Relaxed structures: TaAl

Films of TaAl were cut with (10-10) or (11-20) faces. Each has the bulk's composition, and bare surfaces. The in-plane lattice was held at the bulk's, and all atoms relaxed.

The (10-10) surface of TaAl (P63/mmc), 12.6 Å film, relaxed in r2SCAN:
20
Lattice="2.9231 0 0 0 9.2156 0 0 0 24.769" pbc="T T F"
Al 0 2.304 6.682
Ta 1.462 0.009 7.47
Ta 1.462 4.599 7.47
Al 0 6.912 8.058
Al 1.462 2.304 9.124
Ta 0 0.002 9.836
Ta 0 4.606 9.836
Al 1.462 6.912 10.657
Al 0 2.304 11.583
Ta 1.462 0 12.384
Ta 1.462 4.608 12.384
Al 0 6.912 13.186
Al 1.462 2.304 14.111
Ta 0 4.61 14.933
Ta 0 9.213 14.933
Al 1.462 6.912 15.645
Al 0 2.304 16.711
Ta 1.462 4.617 17.299
Ta 1.462 9.207 17.299
Al 0 6.912 18.087

The (10-10) surface of TaAl (P63/mmc), 12.6 Å film, relaxed in PBEsol:
20
Lattice="2.9121 0 0 0 9.1757 0 0 0 24.769" pbc="T T F"
Al 0 2.294 6.673
Ta 1.456 0.018 7.497
Ta 1.456 4.57 7.497
Al 0 6.882 8.049
Al 1.456 2.294 9.132
Ta 0 0 9.847
Ta 0 4.588 9.847
Al 1.456 6.882 10.661
Al 0 2.294 11.583
Ta 1.456 0 12.384
Ta 1.456 4.588 12.384
Al 0 6.882 13.186
Al 1.456 2.294 14.108
Ta 0 0 14.922
Ta 0 4.587 14.922
Al 1.456 6.882 15.637
Al 0 2.294 16.72
Ta 1.456 4.606 17.272
Ta 1.456 9.158 17.272
Al 0 6.882 18.096

The (11-20) surface of TaAl (P63/mmc), 8.7 Å film, relaxed in r2SCAN:
24
Lattice="9.2156 0 0 0 5.0629 0 0 0 20.2802" pbc="T T F"
Al 6.912 0.888 6.649
Al 2.304 4.175 6.649
Ta 0 2.531 6.671
Ta 4.608 2.531 6.671
Ta 0 0 7.894
Ta 4.608 0 7.894
Al 2.304 1.636 7.904
Al 6.912 3.427 7.904
Ta 0 2.531 9.41
Ta 4.608 2.531 9.41
Al 6.912 0.83 9.455
Al 2.304 4.233 9.455
Al 2.304 1.701 10.825
Al 6.912 3.362 10.825
Ta 0 0 10.87
Ta 4.608 0 10.87
Al 6.912 0.896 12.376
Ta 0 2.531 12.386
Ta 4.608 2.531 12.386
Al 2.304 4.167 12.376
Ta 0 0 13.609
Ta 4.608 0 13.609
Al 2.304 1.643 13.631
Al 6.912 3.42 13.631

The (11-20) surface of TaAl (P63/mmc), 8.7 Å film, relaxed in PBEsol:
24
Lattice="9.1757 0 0 0 5.0438 0 0 0 20.2802" pbc="T T F"
Al 6.882 0.867 6.626
Al 2.294 4.177 6.626
Ta 0 2.522 6.7
Ta 4.588 2.522 6.7
Ta 0 0 7.898
Ta 4.588 0 7.898
Al 2.294 1.636 7.917
Al 6.882 3.408 7.917
Al 6.882 0.829 9.443
Ta 0 2.522 9.426
Ta 4.588 2.522 9.426
Al 2.294 4.215 9.443
Al 2.294 1.693 10.837
Al 6.882 3.351 10.837
Ta 0 0 10.854
Ta 4.588 0 10.854
Al 6.882 0.886 12.363
Ta 0 2.522 12.382
Ta 4.588 2.522 12.382
Al 2.294 4.158 12.363
Ta 0 0 13.58
Ta 4.588 0 13.58
Al 2.294 1.655 13.655
Al 6.882 3.389 13.655
